Relaxed structures: CuAlO2

One point defect at a time was put into strained CuAlO2: O vacancy; Al vacancy; Al-on-Cu antisite. The perfect cell has 32 atoms. Its lattice was held, and the atoms relaxed.

CuAlO2 (P63/mmc), under -2.4% of biaxial strain in the (0001) plane, relaxed in PBE:
{"group": "P6_3/mmc", "cell": {"a": 2.813, "c": 11.48}, "sites": [["Al", "2a", 0, 0, 0], ["Cu", "2d", "1/3", "2/3", 0.75], ["O", "4f", "1/3", "2/3", 0.586]]}

A neutral O vacancy in CuAlO2 (P63/mmc), under -2.4% of biaxial strain in the (0001) plane, 32-atom cell, relaxed in PBE:
{"group": "P3m1", "cell": {"a": 5.626, "c": 11.48}, "sites": [["Al", "1b", "1/3", "2/3", 0.4969], ["Al", "1b", "1/3", "2/3", 0.9985], ["Al", "3d", 0.3303, 0.1652, 0.002], ["Al", "3d", 0.3346, 0.1673, 0.4971], ["Cu", "1a", 0, 0, 0.2826], ["Cu", "1c", "2/3", "1/3", 0.7504], ["Cu", "3d", 0.0007, 0.5004, 0.2487], ["Cu", "3d", 0.1657, 0.3313, 0.7486], ["O", "1a", 0, 0, 0.0895], ["O", "1c", "2/3", "1/3", 0.5847], ["O", "1c", "2/3", "1/3", 0.9145], ["O", "3d", 0.0001, 0.5, 0.4128], ["O", "3d", 0.0012, 0.5006, 0.0857], ["O", "3d", 0.1644, 0.3288, 0.5817], ["O", "3d", 0.1665, 0.3329, 0.9131]]}

A neutral Al vacancy in CuAlO2 (P63/mmc), under -2.4% of biaxial strain in the (0001) plane, 32-atom cell, spin-polarized, relaxed in PBE:
{"group": "P-3m1", "cell": {"a": 5.626, "c": 11.48}, "sites": [["Al", "1b", 0, 0, 0.5], ["Al", "3e", 0, 0.5, 0], ["Al", "3f", 0, 0.5, 0.5], ["Cu", "2d", "1/3", "2/3", 0.7508], ["Cu", "6i", 0.1727, 0.3454, 0.2474], ["O", "2d", "1/3", "2/3", 0.5863], ["O", "2d", "1/3", "2/3", 0.9115], ["O", "6i", 0.1665, 0.333, 0.4132], ["O", "6i", 0.1776, 0.3551, 0.0909]]}

A neutral Al-on-Cu antisite in CuAlO2 (P63/mmc), under -2.4% of biaxial strain in the (0001) plane, 32-atom cell, relaxed in PBE:
{"group": "P-6m2", "cell": {"a": 5.626, "c": 11.48}, "sites": [["Al", "1b", 0, 0, 0.5], ["Al", "2i", "2/3", "1/3", 0.2493], ["Al", "6n", 0.1668, 0.3336, 0.248], ["Cu", "1c", "1/3", "2/3", 0], ["Cu", "3j", 0.3344, 0.1672, 0], ["Cu", "3k", 0.0007, 0.5004, 0.5], ["O", "2g", 0, 0, 0.3336], ["O", "2h", "1/3", "2/3", 0.163], ["O", "6n", 0.0005, 0.5002, 0.3344], ["O", "6n", 0.3338, 0.1669, 0.1631]]}
